Ti5ZnPb2 (I4/mmm)

Ti5ZnPb2 was derived from Ti5ZnGa2 (I4/mmm) by replacing Ga by Pb.

How was it computed?
VASP relaxed the cell in r2SCAN, with PBE PAW potentials (Ti_sv, Zn, Pb_d), a 450 eV cutoff, Gaussian smearing of 0.1 eV. A copy was also relaxed with PBEsol (Quantum ESPRESSO).

Computing times, on virtual CPUs of a shared Intel Xeon server
Method | k-points | One run
r2SCAN (VASP) | 10×10×10 | not given
r2SCAN (GPAW) | 10×10×10 | 15 min on 8 CPUs
PBEsol (Quantum ESPRESSO) | 10×10×10 | not given
One run is the wall time to compute the 8-atom cell from scratch, at fixed geometry with those k-points, plus any analysis of its bands, orbitals and charges, which differs between methods.

The density of states is a broadened average over interpolated bands, and can be 20% or more from the value at the Fermi level itself.

Where are the atoms?
data_Ti5ZnPb2
_symmetry_space_group_name_H-M 'I4/mmm'
_symmetry_Int_Tables_number 139
_cell_length_a 4.238
_cell_length_b 4.238
_cell_length_c 16.612
_cell_angle_alpha 90
_cell_angle_beta 90
_cell_angle_gamma 90
loop_
_atom_site_label
_atom_site_fract_x
_atom_site_fract_y
_atom_site_fract_z
Ti1 0 0 0
Ti2 0 0.5 0.1127
Zn1 0 0 0.5
Pb1 0 0 0.2488

What does the calculation predict?
Property | r2SCAN | PBEsol
Formation energy (eV/atom) | 0.033 | 0.025
Volume per atom (Å³) | 18.65 | 18.07
Density of states at E_F (states/eV per atom) | 1.13 | 1.19

It has no band gap in r2SCAN, and the states at the Fermi level are mainly Ti d. The machine-learned potential PET-OMAD-S has no result, as it relaxes the crystal to another structure.

What is known of its stability?
In r2SCAN it is unstable against its elements.